Relaxed structures from a DFT study of interstitial W in As2Se3 (C2/m)

They can include metastable forms and reference structures, such as a clean host or a free molecule. Learned potentials proposed many of the starting structures, and made any amorphous part.

A periodic cell (As20Se30W, charge +3, net moment 3 μB), relaxed in HSE06:
51
Lattice="-0.8078 0 9.4708 6.8407 -9.333 0.0162 6.8407 9.333 0.0162" pbc="T T T"
Se 5.046 -5.587 0.279
Se 5.035 -1.873 0.282
Se 11.808 0.058 0.291
Se 4.95 1.807 0.283
Se 4.943 5.598 0.408
As 9.394 -3.728 0.972
As 2.759 -1.944 1.229
As 9.613 3.808 1.25
As 9.491 0.16 1.314
As 2.635 1.699 1.307
Se 7.082 -7.385 2.819
Se 7.088 -0.081 2.795
Se 7.115 3.909 2.768
Se 7.107 7.284 2.78
Se 7.106 -3.732 2.859
W 5.074 5.593 2.995
Se 3.614 -3.731 3.17
Se 10.394 -1.738 3.248
Se 3.299 0.016 3.23
Se 3.549 3.594 3.233
Se 10.144 1.852 3.266
As 1.085 0.069 4.109
As 7.917 1.802 4.112
As 8.136 -5.506 4.183
As 8.131 -1.954 4.171
As 8.302 5.599 4.194
As 4.867 -5.598 5.399
As 4.872 -1.865 5.408
As 11.655 0.015 5.404
As 4.819 1.853 5.404
As 4.831 5.599 5.553
Se 9.408 -3.731 6.223
Se 2.632 -1.874 6.259
Se 2.579 1.872 6.337
Se 9.474 3.742 6.282
Se 9.424 -0.001 6.357
Se 5.827 3.702 6.73
Se 5.828 7.497 6.722
Se 5.758 -7.469 6.805
Se 5.801 -3.732 6.761
Se 5.755 0.004 6.825
As 3.367 -3.737 8.048
As 10.121 -1.668 8.133
As 3.269 3.537 8.132
As 3.387 -0.066 8.179
As 10.242 1.932 8.193
Se 7.829 -5.637 9.059
Se 7.837 -1.815 9.059
Se 1.015 -0.076 9.19
Se 7.87 1.936 9.206
Se 7.904 5.591 9.154

A periodic cell (As20Se30W, charge +2), relaxed in HSE06:
51
Lattice="-0.8078 0 9.4708 6.8407 -9.333 0.0162 6.8407 9.333 0.0162" pbc="T T T"
Se 5.112 -1.696 0.025
Se 5.102 5.591 0.226
Se 5.05 -5.586 0.269
Se 11.895 0.048 0.258
Se 4.929 1.878 0.402
As 9.588 -3.588 1.297
As 2.375 -2.006 1.29
As 9.577 0.062 1.263
As 9.642 3.643 1.343
As 2.671 2.158 1.51
Se 7.072 7.069 2.39
Se 7.19 -3.615 2.62
Se 7.136 -0.014 2.661
Se 7.124 3.592 2.659
Se 7.137 -7.267 3.007
Se 10.322 1.857 3.089
Se 3.43 -3.851 3.184
Se 3.561 3.778 3.175
Se 10.343 -1.827 3.313
Se 3.476 0.097 3.424
As 8.09 -1.792 4.05
As 8.064 1.82 4.021
As 7.999 5.479 3.961
As 8.137 -5.367 4.095
As 1.269 0.142 4.265
As 4.935 -2.144 5.154
As 5.119 1.936 5.19
As 4.718 -5.697 5.343
As 11.604 -0.037 5.403
As 4.921 5.657 5.453
W 3.156 0.59 5.989
Se 2.712 -1.958 6.099
Se 9.53 -3.695 6.326
Se 9.366 3.721 6.313
Se 9.401 -0.023 6.36
Se 5.623 -0.108 6.527
Se 1.807 2.345 6.503
Se 5.868 -3.874 6.575
Se 5.843 7.535 6.741
Se 5.629 -7.485 6.792
Se 5.731 3.741 6.837
As 10.135 1.903 8.078
As 3.435 -3.695 8.182
As 10.264 -1.765 8.195
As 3.385 3.926 8.164
As 3.109 0.11 8.54
Se 7.968 5.627 9.086
Se 7.934 -1.874 9.154
Se 7.845 1.807 9.21
Se 0.862 -0.044 9.338
Se 7.856 -5.47 9.364

A periodic cell (As20Se30W, charge -2), relaxed in HSE06:
51
Lattice="-0.8078 0 9.4708 6.8407 -9.333 0.0162 6.8407 9.333 0.0162" pbc="T T T"
Se 5.42 5.61 0.04
Se 12.097 -0.011 0.201
Se 5.248 1.883 0.189
Se 5.083 -5.571 0.312
Se 5.084 -1.904 0.318
As 10.024 -3.725 1.107
As 2.591 1.903 1.326
As 2.813 -1.882 1.389
As 9.438 -0.035 1.35
As 9.659 3.745 1.402
Se 7.399 -3.742 2.29
Se 7.237 -7.642 2.57
Se 7.247 0.177 2.575
Se 7.191 3.734 2.68
Se 7.184 7.459 2.669
Se 3.459 -3.733 3.221
Se 10.445 -1.959 3.359
Se 3.508 -0.046 3.356
Se 10.359 1.912 3.365
Se 3.59 3.804 3.364
As 1.226 -0.02 4.022
As 7.999 5.601 4.039
As 8.083 1.886 4.052
As 6.984 -5.021 4.243
As 6.99 -2.434 4.226
W 9.103 -3.732 4.525
As 4.825 5.582 4.458
As 11.735 0.1 5.373
As 4.885 1.771 5.356
As 4.422 -5.582 5.463
As 4.43 -1.88 5.463
Se 9.544 0.038 6.325
Se 2.698 1.826 6.329
Se 2.296 -1.839 6.542
Se 5.761 3.66 6.603
Se 9.128 3.71 6.552
Se 5.775 7.544 6.608
Se 5.763 -7.299 6.659
Se 5.764 -0.163 6.662
Se 8.92 -3.73 6.802
Se 5.47 -3.734 6.861
As 10.608 -1.738 8.048
As 3.742 3.601 8.032
As 3.269 -3.73 8.216
As 3.436 0.066 8.227
As 10.276 1.791 8.236
Se 1.138 0.1 9.25
Se 8.012 -5.579 9.32
Se 8.015 -1.895 9.329
Se 7.981 1.76 9.27
Se 7.823 5.6 9.435

A periodic cell (As20Se30W, charge +3, net moment 1 μB), relaxed in r2SCAN+rVV10 with forces of up to 0.11 eV/Å left:
51
Lattice="-0.8078 0 9.4708 6.8407 -9.333 0.0162 6.8407 9.333 0.0162" pbc="T T T"
W 7.204 -3.557 0.14
Se 5.061 -2.033 0.201
Se 5.145 -5.435 0.259
Se 5.138 1.81 0.298
Se 11.796 0.019 0.376
Se 4.727 5.567 0.366
As 2.386 -1.878 1.267
As 9.477 0.192 1.35
As 2.841 1.609 1.364
As 9.624 3.905 1.43
As 9.318 -3.979 1.575
Se 6.958 0.125 2.58
Se 6.753 -3.669 2.656
Se 7.165 3.757 2.686
Se 7.113 7.407 2.702
Se 7.23 -7.479 2.914
Se 10.007 -1.985 3.053
Se 3.535 -0.063 3.096
Se 3.473 -3.738 3.206
Se 10.251 1.781 3.165
Se 3.766 3.635 3.45
As 7.773 -1.803 3.886
As 1.328 -0.038 4.129
As 7.965 1.861 4.053
As 8.115 5.585 4.169
As 8.359 -5.889 4.427
As 4.776 2.13 5.146
As 4.869 5.729 5.443
As 4.921 -5.689 5.461
As 4.939 -1.825 5.544
As 11.812 -0.082 5.501
Se 2.515 1.831 6.066
Se 2.652 -1.878 6.169
Se 9.489 3.619 6.189
Se 9.405 -3.643 6.346
Se 9.52 -0.006 6.31
Se 5.704 3.836 6.71
Se 5.892 -7.544 6.789
Se 5.836 -3.764 6.921
Se 5.864 -0.027 6.922
Se 5.811 7.471 6.982
As 3.211 -3.749 8.047
As 10.116 1.753 8.111
As 3.142 3.967 8.092
As 3.8 -0.001 8.249
As 10.137 -1.828 8.279
Se 7.592 -5.662 9.011
Se 7.599 -1.595 8.992
Se 7.876 1.935 9.128
Se 7.753 5.563 9.185
Se 0.984 0.007 9.28

A periodic cell (As20Se30W, charge -1, net moment 1 μB), relaxed in r2SCAN+rVV10:
51
Lattice="-0.8078 0 9.4708 6.8407 -9.333 0.0162 6.8407 9.333 0.0162" pbc="T T T"
Se 5.353 5.602 0.11
Se 5.17 1.875 0.247
Se 5.091 -5.604 0.281
Se 5.092 -1.867 0.282
Se 12.012 -0.004 0.263
As 9.874 -3.727 1.092
As 9.635 -0.054 1.246
As 2.802 1.92 1.222
As 2.754 -1.834 1.38
As 9.595 3.699 1.4
Se 7.061 -3.737 2.504
Se 7.215 3.631 2.724
Se 7.215 7.566 2.719
Se 7.212 -7.469 2.775
Se 7.216 0.005 2.771
Se 3.464 -3.734 3.287
Se 10.489 -1.943 3.299
Se 3.591 -0.001 3.297
Se 10.434 1.864 3.308
Se 3.648 3.802 3.293
As 1.343 0.059 4.136
As 8.009 5.6 4.053
As 8.19 1.805 4.158
As 7.157 -5.395 4.268
As 7.159 -2.072 4.263
W 9.053 -3.733 4.442
As 4.791 5.592 4.458
As 4.844 1.833 5.332
As 4.533 -5.574 5.366
As 4.536 -1.891 5.363
As 11.692 0.035 5.352
Se 9.477 -0.01 6.293
Se 2.631 1.875 6.284
Se 2.329 -1.854 6.499
Se 9.165 3.721 6.515
Se 5.753 3.69 6.639
Se 5.761 7.515 6.648
Se 5.717 -7.343 6.714
Se 8.988 -3.733 6.739
Se 5.719 -0.123 6.714
Se 5.537 -3.734 6.784
As 3.713 3.669 8.035
As 10.571 -1.801 8.059
As 3.362 -0.055 8.093
As 10.198 1.918 8.111
As 3.336 -3.734 8.238
Se 7.963 -5.589 9.277
Se 7.962 -1.885 9.282
Se 1.056 0.06 9.288
Se 7.894 1.803 9.305
Se 7.817 5.599 9.4

A periodic cell (As20Se30W, charge +2), relaxed in DD-RSH-CAM:
51
Lattice="-0.8078 0 9.4708 6.8407 -9.333 0.0162 6.8407 9.333 0.0162" pbc="T T T"
Se 5.094 -1.703 0.036
Se 5.113 5.59 0.238
Se 5.067 -5.593 0.262
Se 11.914 0.047 0.269
Se 4.923 1.874 0.42
As 9.597 -3.602 1.301
As 2.392 -1.99 1.285
As 9.585 0.05 1.272
As 9.641 3.639 1.327
As 2.66 2.147 1.506
Se 7.082 7.08 2.426
Se 7.177 -3.611 2.624
Se 7.136 -0.014 2.652
Se 7.135 3.613 2.676
Se 7.112 -7.264 3.002
Se 10.331 1.847 3.112
Se 3.464 -3.841 3.2
Se 3.564 3.783 3.167
Se 10.351 -1.834 3.324
Se 3.451 0.099 3.416
As 8.066 1.817 4.034
As 8.022 5.489 3.99
As 8.137 -5.375 4.107
As 8.085 -1.79 4.05
As 1.238 0.14 4.261
As 4.895 -2.15 5.118
As 5.13 1.932 5.198
As 4.687 -5.699 5.302
As 11.616 -0.044 5.389
As 4.941 5.663 5.445
W 3.15 0.591 5.987
Se 2.683 -1.952 6.109
Se 9.541 -3.693 6.323
Se 9.341 3.709 6.311
Se 9.412 -0.027 6.359
Se 5.839 -3.877 6.541
Se 5.607 -0.101 6.53
Se 1.79 2.343 6.497
Se 5.858 7.533 6.747
Se 5.624 -7.475 6.784
Se 5.743 3.741 6.839
As 10.15 1.9 8.066
As 3.439 -3.698 8.167
As 10.285 -1.772 8.204
As 3.393 3.923 8.151
As 3.11 0.119 8.532
Se 7.964 5.614 9.098
Se 7.942 -1.863 9.151
Se 7.85 1.817 9.22
Se 7.862 -5.462 9.345
Se 0.857 -0.041 9.34

A periodic cell (As20Se30W, charge -2), relaxed in DD-RSH-CAM:
51
Lattice="-0.8078 0 9.4708 6.8407 -9.333 0.0162 6.8407 9.333 0.0162" pbc="T T T"
Se 5.417 5.605 0.05
Se 12.087 -0.018 0.21
Se 5.241 1.887 0.202
Se 5.084 -5.568 0.312
Se 5.084 -1.903 0.314
As 10.014 -3.729 1.141
As 9.487 -0.037 1.346
As 2.642 1.905 1.33
As 2.811 -1.878 1.393
As 9.656 3.741 1.407
Se 7.362 -3.736 2.282
Se 7.251 -7.616 2.581
Se 7.261 0.148 2.584
Se 7.193 3.715 2.697
Se 7.192 7.477 2.689
Se 3.445 -3.734 3.247
Se 3.531 -0.041 3.339
Se 10.382 1.906 3.349
Se 10.448 -1.952 3.363
Se 3.605 3.818 3.354
As 1.242 0.005 4.037
As 8.097 1.859 4.061
As 7.975 5.597 4.068
As 6.999 -5.059 4.225
As 7.001 -2.398 4.215
W 9.089 -3.73 4.512
As 4.83 5.599 4.52
As 4.878 1.791 5.35
As 4.429 -5.587 5.441
As 4.431 -1.881 5.442
As 11.72 0.073 5.364
Se 9.521 0.025 6.329
Se 2.68 1.842 6.321
Se 2.287 -1.834 6.536
Se 9.124 3.703 6.544
Se 5.778 -7.31 6.646
Se 5.779 -0.157 6.647
Se 5.747 3.697 6.594
Se 5.749 7.499 6.592
Se 5.459 -3.734 6.85
Se 8.896 -3.732 6.799
As 3.72 3.624 8.039
As 10.57 -1.766 8.055
As 3.262 -3.732 8.212
As 3.443 0.064 8.203
As 10.283 1.795 8.212
Se 8.022 -5.578 9.324
Se 8.024 -1.893 9.325
Se 1.149 0.102 9.253
Se 7.99 1.761 9.269
Se 7.814 5.6 9.43

A periodic cell (As20Se30W, charge -1, net moment 1 μB), relaxed in r2SCAN+rVV10 with forces of up to 0.13 eV/Å left:
51
Lattice="-0.8078 0 9.4708 6.8407 -9.333 0.0162 6.8407 9.333 0.0162" pbc="T T T"
Se 5.338 5.601 0.107
Se 12.023 0.006 0.247
Se 5.181 1.865 0.229
Se 5.106 -5.607 0.261
Se 5.107 -1.865 0.262
As 9.89 -3.723 1.137
As 2.809 1.908 1.236
As 9.643 -0.045 1.264
As 2.751 -1.837 1.36
As 9.593 3.701 1.379
Se 7.084 -3.736 2.534
Se 7.227 3.63 2.725
Se 7.228 7.567 2.721
Se 7.227 -7.444 2.772
Se 7.231 -0.018 2.767
Se 3.475 -3.734 3.292
Se 10.506 -1.951 3.293
Se 3.603 -0.007 3.291
Se 10.445 1.87 3.304
Se 3.663 3.808 3.29
As 1.363 0.058 4.142
As 8.026 5.599 4.064
As 8.209 1.807 4.165
As 7.188 -5.41 4.292
As 7.189 -2.054 4.288
W 9.072 -3.732 4.455
As 4.802 5.585 4.539
As 11.656 0.02 5.348
As 4.806 1.85 5.326
As 4.527 -5.586 5.354
As 4.531 -1.88 5.351
Se 9.438 -0.034 6.288
Se 2.591 1.896 6.279
Se 2.321 -1.85 6.471
Se 9.157 3.716 6.487
Se 5.718 3.725 6.608
Se 5.728 7.484 6.621
Se 5.719 -7.355 6.715
Se 5.718 -0.108 6.716
Se 5.532 -3.735 6.771
Se 8.959 -3.733 6.757
As 3.661 3.681 8.04
As 10.522 -1.811 8.06
As 3.38 -0.036 8.086
As 10.219 1.897 8.104
As 3.337 -3.733 8.226
Se 7.97 -5.604 9.293
Se 7.967 -1.871 9.3
Se 1.048 0.058 9.293
Se 7.889 1.805 9.311
Se 7.803 5.598 9.388

A periodic cell (As20Se30W, charge +2), relaxed in DD-RSH-CAM:
51
Lattice="-0.8078 0 9.4708 6.8407 -9.333 0.0162 6.8407 9.333 0.0162" pbc="T T T"
Se 5.158 -5.582 0.142
Se 5.02 -1.752 0.147
Se 4.963 1.869 0.318
Se 5.042 5.545 0.297
Se 11.759 0.032 0.426
As 9.753 3.856 0.976
As 2.663 -1.702 1.315
As 9.442 0.014 1.338
As 2.634 1.943 1.325
As 9.579 -3.715 1.416
Se 7.242 -3.766 2.702
Se 7.144 7.48 2.691
Se 7.067 -7.401 2.766
Se 6.989 -0.148 2.856
Se 4.234 -3.29 3.002
Se 7.241 3.623 2.964
Se 10.327 -1.848 3.215
Se 3.379 0.041 3.196
Se 3.497 3.725 3.169
Se 10.144 1.77 3.415
W 9.695 4.313 3.525
As 8.134 -5.636 4.14
As 8.115 -1.963 4.141
As 1.138 0.056 4.055
As 7.879 1.593 4.3
As 7.759 5.694 4.336
As 4.756 -5.491 5.239
As 4.722 -1.671 5.385
As 4.774 1.941 5.444
As 4.815 5.569 5.468
As 11.723 -0.09 5.561
Se 9.384 3.818 6.101
Se 2.518 1.911 6.209
Se 2.455 -1.829 6.291
Se 9.395 -3.722 6.401
Se 9.447 -0.079 6.362
Se 5.727 -3.565 6.533
Se 5.73 3.722 6.842
Se 5.679 0.107 6.867
Se 5.757 7.351 6.853
Se 5.793 -7.827 7.107
As 3.384 -3.495 7.978
As 10.108 -1.935 8.184
As 3.292 0.127 8.191
As 10.441 1.733 8.207
As 3.305 3.793 8.22
Se 7.932 5.633 9.118
Se 7.829 -1.868 9.236
Se 7.819 -5.558 9.271
Se 0.934 0 9.275
Se 7.784 2.041 9.441
